Relaxed structures: Co4Ni

Films of Co4Ni were cut with (001) or (100) faces. Each has the bulk's composition, and bare surfaces. Indices refer to the conventional cell of the ordered crystal (C2/m). On the cubic axes of the simpler crystal in which Co and Ni aren't told apart, (001) is of the type {311} and (100) is of the type {211}. The in-plane lattice was held at the bulk's, and all atoms relaxed.

The (001) surface of Co4Ni (C2/m), 10.5 Å film, spin-polarized, relaxed in PBEsol (VASP):
10
Lattice="2.4387 0 0 -1.2194 4.0605 0 0 0 22.422" pbc="T T F"
Co 0 2.586 6.597
Co 1.219 0.736 7.497
Ni 1.219 2.957 8.606
Co 0 1.085 9.643
Co 0 3.301 10.704
Co 1.219 1.454 11.718
Co 1.219 3.67 12.779
Ni 0 1.798 13.816
Co 0 4.019 14.925
Co 1.219 2.169 15.825
